Relaxed structures: TaNbO5

In TaNbO5, one Nb atom in 4 was replaced by Ti, Hf or W. All runs used one cell of 28 atoms, in which the atoms and the lattice relaxed.

Ti substituting for Nb in TaNbO5 (Immm), 1 in 4, relaxed in PBE:
28
Lattice="2.1265 0 -7.4203 0 7.7494 0 6.8295 -3.8747 -0.0453" pbc="T T T"
O 4.42 0 -6.758
O 4.458 3.875 -6.754
O 6.521 -1.93 -6.14
Nb 6.597 0 -6.144
O 6.521 1.93 -6.14
Ta 6.613 3.875 -6.142
O 1.603 0 -5.554
O 1.598 3.875 -5.579
Ta 3.464 0 -5.018
O 3.461 1.948 -5.017
Nb 3.427 3.875 -5.05
O 3.461 5.801 -5.017
O 5.542 0 -4.436
O 5.589 3.875 -4.421
O 3.372 0 -3.044
O 3.404 3.875 -3.032
O 5.49 -1.913 -2.442
Ti 5.504 0 -2.443
O 5.49 1.913 -2.442
Ta 5.537 3.875 -2.421
O 0.555 0 -1.872
O 7.343 0 -1.924
Nb 2.282 3.875 -1.359
Ta 2.399 0 -1.328
O 2.422 1.947 -1.299
O 2.422 5.803 -1.299
O 4.489 0 -0.71
O 4.572 3.875 -0.69

Hf substituting for Nb in TaNbO5 (Immm), 1 in 4, spin-polarized, relaxed in PBE:
28
Lattice="2.0642 0 -7.4857 0 7.8001 0 6.8582 -3.9 0.0203" pbc="T T T"
O 4.277 0 -6.802
O 4.415 3.9 -6.756
O 6.518 -1.945 -6.2
Nb 6.581 0 -6.155
O 6.518 1.945 -6.2
Ta 6.554 3.9 -6.142
O 8.392 0 -5.566
O 8.368 3.9 -5.546
Ta 3.367 0 -5.053
O 3.375 1.964 -5.013
Nb 3.381 3.9 -5.033
O 3.375 5.836 -5.013
O 5.464 0 -4.544
O 5.53 3.9 -4.461
O 3.335 0 -3.045
O 3.423 3.9 -3.014
O 5.67 -2.002 -2.561
O 5.67 2.002 -2.561
Hf 5.488 0 -2.432
Ta 5.519 3.9 -2.395
O 0.52 0 -1.795
O 0.564 3.9 -1.744
Ta 2.338 0 -1.286
O 2.458 1.956 -1.3
Nb 2.328 3.9 -1.284
O 2.458 5.845 -1.3
O 4.582 3.9 -0.666
O 4.444 0 -0.648

W substituting for Nb in TaNbO5 (Immm), 1 in 4, relaxed in PBE:
28
Lattice="2.1265 0 -7.4028 0 7.7529 0 6.85 -3.8765 -0.0392" pbc="T T T"
O 4.467 0 -6.737
O 4.491 3.876 -6.73
O 6.58 -1.928 -6.129
Nb 6.628 0 -6.115
O 6.58 1.928 -6.129
Ta 6.6 3.876 -6.12
O 1.6 0 -5.55
O 1.601 3.876 -5.553
Ta 3.428 0 -5.032
O 3.479 1.943 -5.013
Nb 3.433 3.876 -5.024
O 3.479 5.81 -5.013
O 5.59 0 -4.361
O 5.609 3.876 -4.396
O 3.427 0 -3.023
O 3.424 3.876 -3.022
O 5.511 -1.9 -2.423
W 5.539 0 -2.417
O 5.511 1.9 -2.423
Ta 5.527 3.876 -2.419
O 7.311 0 -1.897
O 7.366 3.876 -1.886
Ta 2.351 0 -1.324
O 2.364 1.946 -1.337
Nb 2.358 3.876 -1.323
O 2.364 5.807 -1.337
O 4.54 0 -0.746
O 4.517 3.876 -0.711
